Relaxed structures: YCo5

A uniaxial stress strained YCo5 along [11-20]. Positive strain is tensile. The atoms and the rest of the lattice relaxed, so that the only stress is the imposed one.

YCo5 (P6/mmm), +0.5% uniaxial strain along [11-20], spin-polarized, relaxed in PBEsol (Quantum ESPRESSO):
{"group": "Cmmm", "cell": {"a": 4.861, "b": 8.361, "c": 3.892}, "sites": [["Co", "2c", 0, 0.5, 0.5], ["Co", "4f", 0.25, 0.25, 0.5], ["Co", "4i", 0, 0.334, 0], ["Y", "2a", 0, 0, 0]]}

YCo5 (P6/mmm), +1.5% uniaxial strain along [11-20], spin-polarized, relaxed in PBEsol (Quantum ESPRESSO):
{"group": "Cmmm", "cell": {"a": 4.91, "b": 8.329, "c": 3.884}, "sites": [["Co", "2c", 0, 0.5, 0.5], ["Co", "4f", 0.25, 0.25, 0.5], ["Co", "4i", 0, 0.3356, 0], ["Y", "2a", 0, 0, 0]]}

YCo5 (P6/mmm), +1.5% uniaxial strain along [11-20], other dimensions held, spin-polarized, relaxed in PBEsol (Quantum ESPRESSO):
{"group": "Cmmm", "cell": {"a": 4.91, "b": 8.378, "c": 3.897}, "sites": [["Co", "2c", 0, 0.5, 0.5], ["Co", "4f", 0.25, 0.25, 0.5], ["Co", "4i", 0, 0.3351, 0], ["Y", "2a", 0, 0, 0]]}
